Relaxed structures: ZrO2

The crystal structure of ZrO2 was changed from fluorite to rutile or anatase. The composition was held, and the atoms and the lattice relaxed within each structure's symmetry.

ZrO2 (P42/mnm), relaxed in LDA (VASP):
{"group": "P4_2/mnm", "cell": {"a": 4.82, "c": 3.228}, "sites": [["O", "4f", 0.1944, 0.8056, 0.5], ["Zr", "2a", 0, 0, 0]]}
